Computed properties of FeTi2P2Cl2 (Cm)

The starting structure is that of FeTi2S4 (C2/m), with S replaced by equal parts of P and Cl in one ordered arrangement.

How was it computed?
PBEsol: plane-wave DFT, gave the structure
PET-OMat-S: machine-learned potential, relaxed for itself

Computing times, on virtual CPUs of a shared Intel Xeon (Granite Rapids) server
Method | k-points | One run
PBEsol | 12×7×6 | 1.8 min on 4 CPUs
r2SCAN | 12×7×6 | 4.9 min on 1 CPU
PET-OMat-S | n/a | under 1 s on 1 CPU
One run is the wall time to compute the 7-atom cell from scratch, at fixed geometry with those k-points, plus any analysis of its bands, orbitals and charges, which differs between methods.

The density of states is a broadened average over interpolated bands, and can be 20% or more from the value at the Fermi level itself. The properties listed below are for a state without spin. A further run found that under PBEsol a magnetic state lies lower, so the missing moment comes from the set-up and isn't that functional's prediction. The formation energy's elemental references include orthorhombic P.

Where are the atoms?
data_FeTi2P2Cl2
_symmetry_space_group_name_H-M 'Cm'
_symmetry_Int_Tables_number 8
_cell_length_a 12.734
_cell_length_b 3.269
_cell_length_c 5.771
_cell_angle_alpha 90
_cell_angle_beta 97.76
_cell_angle_gamma 90
loop_
_atom_site_label
_atom_site_fract_x
_atom_site_fract_y
_atom_site_fract_z
P1 0.1238 0 0.8375
P2 0.6068 0 0.3792
Cl1 0.869 0 0.0954
Cl2 0.3663 0 0.5865
Ti1 0.7446 0 0.722
Ti2 0.2365 0 0.2224
Fe1 0.0531 0 0.157

What does the calculation predict?
Property | Method and value
Formation energy (eV/atom) | PBEsol gives −0.882, PET-OMat-S gives −0.900
Volume per atom (Å³) | PBEsol gives 17.00, PET-OMat-S gives 19.28
Bulk modulus (GPa) | PET-OMat-S gives 24
Density of states at E_F (states/eV per atom) | PBEsol gives 0.70
Highest phonon at Γ (cm⁻¹) | PBEsol gives 436, PET-OMat-S gives 376

It has no band gap in PBEsol, and the states at the Fermi level are mainly Ti d and Fe d.

What is known of its stability?
At 0 K, PBEsol finds no imaginary vibration at the zone centre.